HfAuF6 (Fm-3m)

The starting structure is a calculated one from the Alexandria database (agm002362583).

The geometry is from r2SCAN (VASP, 520 eV cutoff) under symmetry constraints. Values from PBEsol (GPAW), the machine-learned potential PET-MAD-S 1.6 and SOGGA (VASP) follow a separate relaxation.

Computing times, on virtual CPUs of a shared Intel Xeon server
Method | k-points | One run
r2SCAN (VASP) | 7×7×7 | not given
r2SCAN (GPAW) | 7×7×7 | 2.2 min on 4 CPUs
PBEsol (GPAW) | 7×7×7 | 80 s on 2 CPUs
SOGGA (VASP) | 7×7×7 | not given
TPSS (VASP) | 7×7×7 | not given
PET-MAD-S 1.6 | n/a | under 1 s on 1 CPU
One run is the wall time to compute the 8-atom cell from scratch, at fixed geometry with those k-points, plus any analysis of its bands, orbitals and charges, which differs between methods.

A machine-learned potential finds that this structure, once disturbed, distorts and gains at least 39 meV per atom. SOGGA is a GGA for solids, which keeps the gradient expansion to second order. The density of states is a broadened average over interpolated bands, and can be 20% or more from the value at the Fermi level itself.

The crystal is cubic (Fm-3m). Its primitive cell in extended XYZ format, in Å:
8
Lattice="0 4.2354 4.2354 4.2354 0 4.2354 4.2354 4.2354 0" pbc="T T T"
F 2.249 4.235 4.235
F 6.222 4.235 4.235
F 4.235 2.249 4.235
F 4.235 6.222 4.235
F 4.235 4.235 2.249
F 4.235 4.235 6.222
Hf 4.235 4.235 4.235
Au 0 0 0

At 0 K, PET-MAD-S 1.6 finds it unstable against strain.

Method | Formation energy (eV/atom) | Volume per atom (Å³) | Density of states at E_F (states/eV per atom)
r2SCAN | −2.792 | 18.99 | 0.74
PBEsol | −2.490 | 19.22 | 0.71
PET-MAD-S 1.6 | −2.756 | 19.38 | n/a
SOGGA | −2.511 | 18.77 | 0.70

It has no band gap in r2SCAN, and the states at the Fermi level are mainly Au d and F p. In GPAW, r2SCAN gives a volume per atom of 19.39 Å³. The hybrid HSE06 in the program VASP has no result, as it failed a test of convergence. The hybrid HSE12 in the program VASP has no result, as it failed a test of convergence.